Relaxed structures: In6PAs5

One point defect at a time was put into In6PAs5: As vacancy (site 2 of 5); P-on-As antisite (site 4 of 5); In-on-As antisite (site 4 of 5). The perfect cell has 36 atoms. Its lattice was held, and the atoms relaxed.

A neutral As vacancy (site 2 of 5) in In6PAs5 (Cm), 36-atom cell, relaxed in r2SCAN:
35
Lattice="-8.5994 4.2989 -0.0008 2.1512 6.4483 -9.0944 2.1512 -6.4483 -9.0944" pbc="T T T"
In -0.006 2.127 -16.763
As 2.116 2.13 -15.176
As -2.048 2.254 -15.09
In -2.112 0.038 -13.662
In 2.268 -0.006 -13.621
In -1.523 4.35 -13.366
As -4.052 4.311 -12.187
As -4.284 0.001 -12.124
As 0.057 0.015 -12.103
In -0.146 6.272 -10.718
In -0.053 -2.174 -10.557
In -4.254 2.188 -10.625
In -0.053 2.181 -10.576
In -4.285 6.43 -10.619
As 2.057 6.424 -9.162
P -2.179 -2.151 -9.105
As -6.433 2.132 -9.093
P -2.163 2.186 -9.109
As 2.141 2.205 -9.086
P -2.184 6.433 -9.124
In -2.178 0.021 -7.667
In -6.434 -0.04 -7.554
In -6.488 4.294 -7.579
In -2.159 4.32 -7.64
In -6.394 8.661 -7.514
As -0.07 0.004 -6.067
As -4.306 4.324 -6.089
As -0.011 4.3 -6.067
As -4.248 -0.069 -6.026
In -4.399 2.146 -4.597
In -0.302 -2.168 -4.54
In -0.047 2.156 -4.519
As -6.616 2.141 -3.068
As -2.246 2.111 -3.02
In -6.45 4.279 -1.503

A neutral As vacancy (site 2 of 5) in In6PAs5 (Cm), 36-atom cell, relaxed in PBEsol:
35
Lattice="-8.5738 4.2847 0 2.1456 6.427 -9.0525 2.1456 -6.427 -9.0525" pbc="T T T"
In -0.002 2.119 -16.689
As 2.106 2.126 -15.097
As -2.033 2.253 -15.011
In -2.095 0.037 -13.596
In 2.258 -0.011 -13.558
In -1.503 4.333 -13.287
As -4.267 0 -12.067
As -4.03 4.298 -12.138
As 0.063 0.025 -12.035
In -0.145 6.235 -10.674
In -4.232 2.183 -10.576
In -0.05 2.24 -10.57
In -4.271 6.404 -10.563
In -0.054 -2.168 -10.507
P -2.171 -2.144 -9.061
As -6.408 2.122 -9.053
P -2.144 2.182 -9.077
P -2.172 6.407 -9.082
As 2.049 6.4 -9.121
As 2.129 2.2 -9.049
In -2.167 0.026 -7.639
In -2.155 4.299 -7.61
In -6.419 -0.04 -7.513
In -6.48 4.279 -7.546
In -6.368 8.63 -7.477
As -4.297 4.312 -6.065
As -4.232 -0.081 -5.997
As -0.076 -0.004 -6.03
As -0.01 4.281 -6.042
In -4.395 2.135 -4.583
In -0.32 -2.165 -4.492
In -0.049 2.147 -4.496
As -6.601 2.131 -3.049
As -2.248 2.096 -3.007
In -6.429 4.265 -1.492

A neutral P-on-As antisite (site 4 of 5) in In6PAs5 (Cm), 36-atom cell, relaxed in r2SCAN:
36
Lattice="-8.5994 4.2989 -0.0008 2.1512 6.4483 -9.0944 2.1512 -6.4483 -9.0944" pbc="T T T"
In 0 2.144 -16.736
As 2.139 2.139 -15.16
As -2.133 2.159 -15.171
In -2.124 -0.001 -13.659
In 2.198 0 -13.593
In -2.188 4.299 -13.622
As -4.271 0.01 -12.116
As 0.008 0.001 -12.103
P -4.28 4.299 -12.116
As -0.034 4.298 -12.098
In -0.044 -2.147 -10.573
In -0.047 2.147 -10.569
In -4.248 2.197 -10.617
In -4.253 6.403 -10.621
In -0.048 6.448 -10.571
P -2.148 -2.153 -9.088
As -6.437 2.157 -9.113
P -2.158 2.157 -9.094
As -6.439 6.441 -9.112
P -2.162 6.444 -9.099
In -6.449 0.008 -7.582
In -2.159 0 -7.649
In -6.455 4.299 -7.576
In -2.137 4.304 -7.642
In -6.445 8.59 -7.582
As -4.289 -0.009 -6.077
As -0.026 0.003 -6.073
As -4.278 4.299 -6.091
As -0.004 4.306 -6.06
In -4.294 2.15 -4.563
In -0.027 -2.151 -4.538
In -0.003 2.15 -4.529
As -6.445 2.139 -3.028
As -2.165 2.15 -3.005
In -6.403 4.296 -1.489
As 0 0 -0.004

A neutral P-on-As antisite (site 4 of 5) in In6PAs5 (Cm), 36-atom cell, relaxed in PBEsol:
36
Lattice="-8.5738 4.2847 0 2.1456 6.427 -9.0525 2.1456 -6.427 -9.0525" pbc="T T T"
In 0.002 2.136 -16.662
As 2.133 2.131 -15.09
As -2.124 2.152 -15.101
In -2.116 -0.001 -13.596
In -2.184 4.285 -13.557
In 2.196 0 -13.528
As -4.256 0.011 -12.059
P -4.265 4.285 -12.059
As 0.011 0.001 -12.047
As -0.033 4.283 -12.041
In -4.232 2.192 -10.568
In -4.237 6.38 -10.572
In -0.046 -2.14 -10.522
In -0.05 2.14 -10.518
In -0.051 6.427 -10.519
As -6.415 2.15 -9.072
P -2.152 2.15 -9.051
As -6.417 6.419 -9.071
P -2.156 6.423 -9.056
P -2.14 -2.146 -9.045
In -2.153 0.001 -7.617
In -2.129 4.29 -7.61
In -6.43 0.009 -7.546
In -6.437 4.284 -7.54
In -6.426 8.561 -7.546
As -4.263 4.284 -6.064
As -4.274 -0.01 -6.049
As -0.027 0.003 -6.045
As -0.004 4.293 -6.032
In -0.028 -2.144 -4.516
In -4.282 2.143 -4.542
In -0.003 2.144 -4.507
As -6.425 2.131 -3.013
As -2.158 2.143 -2.99
In -6.381 4.282 -1.48
As 0.001 0 -0.005

A neutral In-on-As antisite (site 4 of 5) in In6PAs5 (Cm), 36-atom cell, relaxed in r2SCAN:
36
Lattice="-8.5994 4.2989 -0.0008 2.1512 6.4483 -9.0944 2.1512 -6.4483 -9.0944" pbc="T T T"
In 0.006 2.186 -16.767
As -2.121 2.159 -15.211
As 2.092 2.155 -15.181
In -2.206 0.018 -13.678
In -2.023 4.326 -13.676
In 2.018 0.004 -13.649
In -4.314 4.279 -12.189
As -4.333 0.031 -12.124
As -0.116 -0.002 -12.114
As 0.077 4.295 -12.108
In -0.053 -2.144 -10.588
In -0.041 2.146 -10.597
In -0.025 6.44 -10.587
In -4.253 2.103 -10.459
In -4.212 6.509 -10.465
As 2.109 -2.179 -9.059
P -2.163 -2.134 -9.118
P -2.11 2.121 -9.069
As 2.14 2.151 -9.082
P -2.096 6.451 -9.058
In -2.162 4.276 -7.662
In -2.096 -0.016 -7.647
In -6.458 4.289 -7.573
In -6.471 8.619 -7.557
In -6.465 -0.035 -7.538
As -4.24 0.012 -6.128
As -4.287 4.305 -6.094
As -0.059 4.295 -6.095
As 0.001 -0.011 -6.041
In -4.26 2.145 -4.587
In 0.06 -2.172 -4.534
In -0.04 2.164 -4.548
As -6.382 2.131 -3.019
As -2.168 2.147 -3.003
In -6.409 4.315 -1.506
As -8.59 4.298 -0.011

A neutral In-on-As antisite (site 4 of 5) in In6PAs5 (Cm), 36-atom cell, relaxed in PBEsol:
36
Lattice="-8.5738 4.2847 0 2.1456 6.427 -9.0525 2.1456 -6.427 -9.0525" pbc="T T T"
In 0.011 2.176 -16.687
As 2.097 2.138 -15.102
As -2.111 2.155 -15.136
In -2.199 0.015 -13.622
In 1.992 -0.004 -13.572
In -1.999 4.302 -13.6
As -4.321 0.017 -12.08
In -4.298 4.276 -12.133
As -0.125 -0.001 -12.045
As 0.09 4.281 -12.044
In -0.056 -2.141 -10.534
In -0.04 2.141 -10.537
In -0.029 6.422 -10.535
In -4.24 2.07 -10.426
In -4.199 6.504 -10.425
P -2.155 -2.128 -9.07
As 2.11 -2.168 -9.024
P -2.112 2.121 -9.033
As 2.139 2.15 -9.039
P -2.092 6.432 -9.017
In -2.097 -0.015 -7.616
In -2.156 4.268 -7.633
In -6.439 -0.035 -7.503
In -6.433 4.279 -7.542
In -6.45 8.596 -7.518
As -4.23 0.004 -6.088
As -4.27 4.289 -6.069
As -0.059 4.284 -6.063
As -0.001 -0.011 -6.025
In -4.244 2.139 -4.567
In 0.064 -2.161 -4.519
In -0.047 2.153 -4.533
As -6.361 2.136 -3.011
As -2.162 2.14 -2.987
In -6.387 4.299 -1.491
As -8.566 4.285 -0.013
